Crystal record: Ba2Mg4P2SbAs (I4mm)

This crystal was modelled from BaCa2PSb (P4mm) by replacing 50% of the Sb by As in an ordered pattern, then replacing Ca by Mg.

Method
Structure relaxed by r2SCAN in our DFT code. Also run on that structure: the hybrid HSE06 (VASP). Relaxed separately: PBEsol (our DFT code) and the machine-learned potential SevenNet-l3i5.

Computing times, on virtual CPUs of a shared AMD EPYC server
Method | k-points | One run
r2SCAN (our DFT code) | 5×5×5 | 95 s on 1 CPU
r2SCAN (VASP) | 5×5×5 | not given
PBEsol (our DFT code) | 5×5×5 | 51 s on 1 CPU
LAK (VASP) | 5×5×5 | not given
mTASK (VASP) | 5×5×5 | not given
HSE06 (VASP) | 3×3×3 | not given
SevenNet-l3i5 | n/a | under 1 s on 1 CPU
One run is the wall time to compute the 10-atom cell from scratch, at fixed geometry with those k-points, plus any analysis of its bands, orbitals and charges, which differs between methods.

A machine-learned potential finds that this structure, once disturbed, distorts and gains at least 47 meV per atom. Spin-orbit coupling is left out of the properties listed below, though the crystal holds Sb. The formation energy's elemental references include orthorhombic P.

Properties
Property | Method and value
Band gap (eV) | r2SCAN gives 1.37, HSE06 gives 1.61, PBEsol gives 0.92
Formation energy (eV/atom) | r2SCAN gives −1.005, PBEsol gives −0.821, SevenNet-l3i5 gives −0.840
Volume per atom (Å³) | r2SCAN gives 30.41, PBEsol gives 29.63, SevenNet-l3i5 gives 30.99
Bulk modulus (GPa) | SevenNet-l3i5 gives 36
Harmonic-mean electron mass (m_e) | r2SCAN gives 0.345, PBEsol gives 0.306
Harmonic-mean hole mass (m_e) | r2SCAN gives 0.52, PBEsol gives 0.44
Highest TO phonon at Γ (cm⁻¹) | PBEsol gives 372, SevenNet-l3i5 gives 359

In r2SCAN the gap is indirect; the valence edge is mainly Sb p, As p and P p; the conduction edge is mainly Ba d and Mg s. mTASK in the program VASP disagrees on the band gap, giving 2.50 eV.

Stability
At 0 K, PBEsol finds almost no stiffness against one strain.

Structure
Tetragonal, I4mm (No. 107), with a = 6.486 Å, c = 14.461 Å
P 4b (0, 1/2, 0.2840)
Mg 8c (0.244, 0.244, 0.2102)
As 2a (0, 0, 0.0955)
Sb 2a (0, 0, 0.5849)
Ba 4b (0, 1/2, 0.4995)